Relaxed structures: W

In pure W, a fraction x of the W atoms was replaced by In. Every composition used one cell of 4 atoms, and the atoms and the lattice relaxed.

InW3 (Fm-3m), unstable to distortion according to a learned potential, relaxed in r2SCAN (VASP):
{"group": "Fm-3m", "cell": {"a": 6.467}, "sites": [["In", "4a", 0, 0, 0], ["W", "4b", 0, 0, 0.5], ["W", "8c", 0.25, 0.25, 0.25]]}

InW3 (Fm-3m), unstable to distortion according to a learned potential, relaxed in PW91 (GPAW):
{"group": "Fm-3m", "cell": {"a": 6.492}, "sites": [["In", "4a", 0, 0, 0], ["W", "4b", 0, 0, 0.5], ["W", "8c", 0.25, 0.25, 0.25]]}

InW (Pm-3m), relaxed in r2SCAN (VASP):
{"group": "Pm-3m", "cell": {"a": 3.296}, "sites": [["In", "1a", 0, 0, 0], ["W", "1b", 0.5, 0.5, 0.5]]}

InW (Pm-3m), relaxed in PBEsol (VASP):
{"group": "Pm-3m", "cell": {"a": 3.277}, "sites": [["In", "1a", 0, 0, 0], ["W", "1b", 0.5, 0.5, 0.5]]}

InW (Pm-3m), relaxed in PW91 (GPAW):
{"group": "Pm-3m", "cell": {"a": 3.313}, "sites": [["In", "1a", 0, 0, 0], ["W", "1b", 0.5, 0.5, 0.5]]}

In3W (Fm-3m), unstable to distortion according to a learned potential, relaxed in r2SCAN (VASP):
{"group": "Fm-3m", "cell": {"a": 6.955}, "sites": [["In", "4b", 0, 0, 0.5], ["In", "8c", 0.25, 0.25, 0.25], ["W", "4a", 0, 0, 0]]}

In3W (Fm-3m), unstable to distortion according to a learned potential, relaxed in PBEsol (VASP):
{"group": "Fm-3m", "cell": {"a": 6.91}, "sites": [["In", "4b", 0, 0, 0.5], ["In", "8c", 0.25, 0.25, 0.25], ["W", "4a", 0, 0, 0]]}

In3W (Fm-3m), unstable to distortion according to a learned potential, relaxed in PW91 (GPAW):
{"group": "Fm-3m", "cell": {"a": 7.015}, "sites": [["In", "4b", 0, 0, 0.5], ["In", "8c", 0.25, 0.25, 0.25], ["W", "4a", 0, 0, 0]]}
